Crystal record: Fe6InGe6 (P6/mmm)

The starting structure is that of MgMn6Ge6 (P6/mmm), with Mn replaced by Fe, and Mg replaced by In.

VASP relaxed the atoms and the lattice in PBE, with PBE PAW potentials (Fe_pv, Ge_d, In_d), a 520 eV cutoff, Gaussian smearing of 0.1 eV and 6×6×2 k-points along the computed cell's own vectors. The spins are collinear and spin–orbit coupling is left out, so no moment has an orbital part. An atom's moment is the part within a sphere round it, so the atoms' moments needn't add up to the cell's. In a test, such moments on V to Ni lay typically 0.2 to 0.4 μB from measured ordered moments. In a test, a search of spin orders like the one below ended with antiparallel spins for three in four known antiferromagnets, and with parallel ones for seven in eight ferromagnets.

Computing times, on virtual CPUs of a shared Intel Xeon server
Method | k-points | Work | Runs | Total CPU time
PBE (VASP) | 6×6×2 | 1 cell of 26 atoms, relaxed | 7 | 5.7 h
A total includes any relaxation, mostly from another method's geometry, and further runs for band edges, spin states, other properties or references, whose cells and meshes can differ.

The PBE formation energy is against the pure elements, each relaxed by the same method, and has no fitted corrections. In a test on known compounds, such values lay typically 0.05 eV per atom from measured enthalpies, and over 0.18 in one case of ten. It doesn't show whether the crystal is stable against other compounds.

Net spin moment of the 26-atom cell: PBE gives 0.00 μB
Formation energy: PBE gives −0.009 eV/atom
Volume: PBE gives 14.28 Å³ per atom

In PBE the state given has antiparallel spins that cancel, and no gap or one of under 0.1 eV. Its spins started with sizes of 3 μB on Fe. The cell was doubled to hold this order. The crystal was first relaxed from a start with parallel spins, and two other patterns of signs were then tried at that geometry. The lower lay 10 meV per atom of Fe below the first state, so it was relaxed in its turn and is the one given. The first had parallel spins, with a net moment of 21.83 μB for this cell. So small a difference leaves the true order open. The relaxation kept the symmetry of the atoms and their starting spins. Any distortions of under 0.02 Å were then averaged out.

The crystal is hexagonal (P6/mmm). Its 26-atom cell in fractional coordinates:
a, b, c = 5.123, 5.123, 16.329 Å; α, β, γ = 90°, 90°, 120°
Fe 0 0.5 0.126
Fe 0 0.5 0.374
Fe 0.5 0.5 0.126
Fe 0.5 0.5 0.374
Fe 0.5 0 0.126
Fe 0.5 0 0.374
Fe 0 0.5 0.626
Fe 0 0.5 0.874
Fe 0.5 0.5 0.626
Fe 0.5 0.5 0.874
Fe 0.5 0 0.626
Fe 0.5 0 0.874
Ge 0 0 0.1712
Ge 0 0 0.3288
Ge 0.6667 0.3333 0.25
Ge 0.3333 0.6667 0.25
Ge 0.6667 0.3333 0
Ge 0.3333 0.6667 0
Ge 0 0 0.6712
Ge 0 0 0.8288
Ge 0.6667 0.3333 0.75
Ge 0.3333 0.6667 0.75
Ge 0.6667 0.3333 0.5
Ge 0.3333 0.6667 0.5
In 0 0 0
In 0 0 0.5

Spin moments in μB, in the same order of atoms:
PBE: 1.94 1.94 1.94 1.94 1.94 1.94 −1.94 −1.94 −1.94 −1.94 −1.94 −1.94 −0.10 −0.10 −0.08 −0.08 0.00 0.00 0.10 0.10 0.08 0.08 0.00 0.00 0.00 0.00